Relaxed structures: AlN

Biaxial strain was applied to AlN in the (0001) plane. Positive strain is tensile. The atoms and the rest of the lattice relaxed, so that the only stress is the imposed one.

AlN (P63mc), relaxed in PBE+D4 (VASP):
{"group": "P6_3mc", "cell": {"a": 3.106, "c": 4.973}, "sites": [["Al", "2b", "1/3", "2/3", 0.9991], ["N", "2b", "1/3", "2/3", 0.3809]]}

AlN (P63mc), -1% biaxial strain in the (0001) plane, relaxed in PBE+D4 (VASP):
{"group": "P6_3mc", "cell": {"a": 3.075, "c": 5.001}, "sites": [["Al", "2b", "1/3", "2/3", 0.0005], ["N", "2b", "1/3", "2/3", 0.3795]]}

AlN (P63mc), -0.5% biaxial strain in the (0001) plane, relaxed in PBEsol (Quantum ESPRESSO):
{"group": "P6_3mc", "cell": {"a": 3.099, "c": 5.003}, "sites": [["Al", "2b", "1/3", "2/3", 0.9999], ["N", "2b", "1/3", "2/3", 0.3801]]}

AlN (P63mc), -0.5% biaxial strain in the (0001) plane, relaxed in PBE+D4 (VASP):
{"group": "P6_3mc", "cell": {"a": 3.09, "c": 4.987}, "sites": [["Al", "2b", "1/3", "2/3", 0.9998], ["N", "2b", "1/3", "2/3", 0.3802]]}

AlN (P63mc), +0.5% biaxial strain in the (0001) plane, relaxed in PBEsol (Quantum ESPRESSO):
{"group": "P6_3mc", "cell": {"a": 3.13, "c": 4.974}, "sites": [["Al", "2b", "1/3", "2/3", 0.9984], ["N", "2b", "1/3", "2/3", 0.3816]]}

AlN (P63mc), +0.5% biaxial strain in the (0001) plane, relaxed in PBE+D4 (VASP):
{"group": "P6_3mc", "cell": {"a": 3.121, "c": 4.959}, "sites": [["Al", "2b", "1/3", "2/3", 0.9983], ["N", "2b", "1/3", "2/3", 0.3817]]}

AlN (P63mc), +1% biaxial strain in the (0001) plane, relaxed in PBE+D4 (VASP):
{"group": "P6_3mc", "cell": {"a": 3.137, "c": 4.944}, "sites": [["Al", "2b", "1/3", "2/3", 0.9976], ["N", "2b", "1/3", "2/3", 0.3824]]}

AlN (P63mc), +1% biaxial strain in the (0001) plane, other dimensions held, relaxed in PBEsol (Quantum ESPRESSO):
{"group": "P6_3mc", "cell": {"a": 3.146, "c": 4.989}, "sites": [["Al", "2b", "1/3", "2/3", 0.9983], ["N", "2b", "1/3", "2/3", 0.3817]]}

AlN (P63mc), +1% biaxial strain in the (0001) plane, other dimensions held, relaxed in PBE+D4 (VASP):
{"group": "P6_3mc", "cell": {"a": 3.137, "c": 4.973}, "sites": [["Al", "2b", "1/3", "2/3", 0.9982], ["N", "2b", "1/3", "2/3", 0.3818]]}
